Relaxed structures: Ba2Pd6AlB

One point defect at a time was put into Ba2Pd6AlB: Pd vacancy; B interstitial; H interstitial. The perfect cell has 30 atoms. Its lattice was held, and the atoms relaxed.

Ba2Pd6AlB (C2/m), relaxed in r2SCAN:
{"group": "C2/m", "cell": {"a": 10.457, "b": 6.037, "c": 7.117, "beta": 119.32}, "sites": [["Al", "2a", 0, 0, 0], ["B", "2d", 0, 0.5, 0.5], ["Ba", "4i", 0.2217, 0.5, 0.1652], ["Pd", "4i", 0.236, 0.5, 0.6713], ["Pd", "8j", 0.0321, 0.2319, 0.3282]]}

A neutral Pd vacancy in Ba2Pd6AlB (C2/m), 30-atom cell, relaxed in r2SCAN:
29
Lattice="3.0186 1.7428 6.2053 -6.0375 -3.4856 6.2054 0.0001 -10.457 -0.0001" pbc="T T T"
Ba -0.069 -3.454 0.96
Pd 0.03 -8.798 2.028
Pd -1.635 -6.174 2.012
Pd -1.273 -0.798 2.082
B -2.899 -1.784 3.023
B -0.038 -6.993 3.163
Pd 1.348 -2.685 4.132
Pd -2.977 -10.477 4.21
Pd -1.644 -7.999 4.198
Pd 1.623 -7.847 4.192
Pd -0.049 -5.114 4.167
Pd -1.401 -2.672 4.23
Ba -3.027 -5.237 5.202
Ba 0.069 -0.005 5.16
Al -5.969 -13.867 6.196
Al -3.217 -8.64 6.159
Al -0.015 -3.547 6.225
Ba -0.106 -7.16 7.35
Ba -2.91 -12.006 7.372
Pd -4.565 -9.46 8.169
Pd -3.157 -7.045 8.168
Pd -1.42 -4.32 8.245
Pd -4.537 -4.231 8.204
Pd 0.065 -1.972 8.305
B -3.033 -5.193 9.386
Pd -1.404 -6.237 10.27
Pd -2.975 -3.22 10.319
Pd -1.481 -11.293 10.367
Ba -3.038 -8.724 11.324

A neutral Pd vacancy in Ba2Pd6AlB (C2/m), 30-atom cell, relaxed in PBEsol (doubtful: it relaxed to a cell whose proportions differ from the given one's by over 8%):
29
Lattice="2.9715 1.7161 6.2003 -5.9449 -3.4311 6.2009 0.0006 -10.2955 -0.0006" pbc="T T T"
Ba -0.061 -3.406 0.951
Pd 0.031 -8.664 2.02
Pd -1.604 -6.08 1.999
Pd -1.264 -0.803 2.077
B -2.888 -1.742 3.019
B -0.028 -6.881 3.15
Pd 1.333 -2.638 4.131
Pd -2.939 -10.304 4.21
Pd -1.599 -7.86 4.201
Pd 1.594 -7.73 4.193
Pd -0.048 -5.036 4.164
Pd -1.402 -2.618 4.233
Ba -2.979 -5.154 5.198
Ba 0.063 -0.006 5.156
Al -5.885 -13.663 6.191
Al -3.15 -8.509 6.162
Al -0.016 -3.484 6.213
Ba -2.863 -11.825 7.367
Ba -0.102 -7.053 7.355
Pd -4.48 -9.318 8.169
Pd -3.098 -6.926 8.16
Pd -1.405 -4.257 8.222
Pd -4.46 -4.174 8.182
Pd 0.068 -1.928 8.292
B -2.986 -5.119 9.366
Pd -1.381 -6.129 10.276
Pd -2.931 -3.2 10.319
Pd -1.477 -11.121 10.362
Ba -2.993 -8.584 11.344

A neutral H interstitial in Ba2Pd6AlB (C2/m), 30-atom cell, relaxed in r2SCAN:
{"group": "P-1", "cell": {"a": 7.117, "b": 9.333, "c": 10.457, "alpha": 111.93, "beta": 104.17, "gamma": 102.35}, "sites": [["Al", "1d", 0.5, 0, 0], ["Al", "2i", 0.1681, 0.6673, 0.3325], ["B", "1e", 0.5, 0.5, 0], ["B", "2i", 0.1652, 0.1676, 0.3335], ["Ba", "2i", 0.0571, 0.7227, 0.0032], ["Ba", "2i", 0.2694, 0.6147, 0.6702], ["Ba", "2i", 0.3895, 0.0541, 0.6678], ["H", "1h", 0.5, 0.5, 0.5], ["Pd", "2i", 0.0488, 0.222, 0.5127], ["Pd", "2i", 0.1053, 0.9331, 0.3344], ["Pd", "2i", 0.1262, 0.9525, 0.8453], ["Pd", "2i", 0.2063, 0.3769, 0.8207], ["Pd", "2i", 0.2354, 0.4026, 0.3339], ["Pd", "2i", 0.2797, 0.1073, 0.1531], ["Pd", "2i", 0.3827, 0.559, 0.1761], ["Pd", "2i", 0.4349, 0.2636, 0.0003], ["Pd", "2i", 0.4566, 0.2895, 0.5112]]}

A neutral H interstitial in Ba2Pd6AlB (C2/m), 30-atom cell, relaxed in PBEsol (doubtful: it relaxed to a cell whose proportions differ from the given one's by over 8%):
{"group": "P-1", "cell": {"a": 7.087, "b": 9.25, "c": 10.295, "alpha": 111.77, "beta": 104.02, "gamma": 103.13}, "sites": [["Al", "1d", 0.5, 0, 0], ["Al", "2i", 0.1678, 0.6672, 0.3328], ["B", "1e", 0.5, 0.5, 0], ["B", "2i", 0.1647, 0.1665, 0.333], ["Ba", "2i", 0.057, 0.7225, 0.0029], ["Ba", "2i", 0.2683, 0.6153, 0.6698], ["Ba", "2i", 0.3894, 0.0544, 0.6677], ["H", "1h", 0.5, 0.5, 0.5], ["Pd", "2i", 0.0488, 0.2227, 0.5116], ["Pd", "2i", 0.1058, 0.9326, 0.3341], ["Pd", "2i", 0.1265, 0.9525, 0.8451], ["Pd", "2i", 0.2067, 0.3787, 0.8216], ["Pd", "2i", 0.2331, 0.402, 0.334], ["Pd", "2i", 0.2812, 0.1072, 0.1547], ["Pd", "2i", 0.382, 0.5593, 0.1756], ["Pd", "2i", 0.4372, 0.2645, 0.0008], ["Pd", "2i", 0.4573, 0.2878, 0.5101]]}
